Relaxed structures: Cr3SnN

In Cr3SnN, every Sn atom was replaced by Ti or Ge. Each began in the structure of Cr3SnN, and the atoms and the lattice relaxed within its symmetry.

Cr3GeN (R-3m), spin-polarized, unstable to distortion according to a learned potential, relaxed in PBE (VASP):
{"group": "R-3m", "cell": {"a": 5.461, "c": 6.606}, "sites": [["Cr", "9e", 0, 0.5, 0], ["Ge", "3a", 0, 0, 0], ["N", "3b", 0, 0, 0.5]]}

Cr3GeN (R-3m), held on the lattice of Cr3SnN, spin-polarized, relaxed in PBE (VASP):
{"group": "R-3m", "cell": {"a": 5.593, "c": 6.865}, "sites": [["Cr", "9e", 0, 0.5, 0], ["Ge", "3a", 0, 0, 0], ["N", "3b", 0, 0, 0.5]]}
